Relaxed structures: BaZn

In BaZn, every Ba atom was replaced by Y or La. Each began in the structure of BaZn, and the atoms and the lattice relaxed within its symmetry.

BaZn (Pm-3m), relaxed in PBEsol (VASP):
{"group": "Pm-3m", "cell": {"a": 3.989}, "sites": [["Ba", "1a", 0, 0, 0], ["Zn", "1b", 0.5, 0.5, 0.5]]}

BaZn (Pm-3m), relaxed in revPBE (Quantum ESPRESSO):
{"group": "Pm-3m", "cell": {"a": 4.143}, "sites": [["Ba", "1a", 0, 0, 0], ["Zn", "1b", 0.5, 0.5, 0.5]]}

LaZn (Pm-3m), relaxed in PBEsol (VASP):
{"group": "Pm-3m", "cell": {"a": 3.694}, "sites": [["La", "1a", 0, 0, 0], ["Zn", "1b", 0.5, 0.5, 0.5]]}

LaZn (Pm-3m), relaxed in revPBE (Quantum ESPRESSO):
{"group": "Pm-3m", "cell": {"a": 3.799}, "sites": [["La", "1a", 0, 0, 0], ["Zn", "1b", 0.5, 0.5, 0.5]]}
